Relaxed structures: Ca2Bi

In Ca2Bi, every Ca atom was replaced by Sr, Ba or La. Each began in the structure of Ca2Bi, and the atoms and the lattice relaxed within its symmetry.

Ca2Bi (I4/mmm), relaxed in PBE (GPAW):
{"group": "I4/mmm", "cell": {"a": 4.864, "c": 17.029}, "sites": [["Bi", "4e", 0, 0, 0.1366], ["Ca", "4c", 0, 0.5, 0], ["Ca", "4e", 0, 0, 0.3263]]}

Sr2Bi (I4/mmm), relaxed in PBE (GPAW):
{"group": "I4/mmm", "cell": {"a": 5.143, "c": 18.136}, "sites": [["Bi", "4e", 0, 0, 0.1354], ["Sr", "4c", 0, 0.5, 0], ["Sr", "4e", 0, 0, 0.3229]]}

Ba2Bi (I4/mmm), relaxed in PBE (GPAW):
{"group": "I4/mmm", "cell": {"a": 5.361, "c": 19.296}, "sites": [["Ba", "4c", 0, 0.5, 0], ["Ba", "4e", 0, 0, 0.3204], ["Bi", "4e", 0, 0, 0.1341]]}
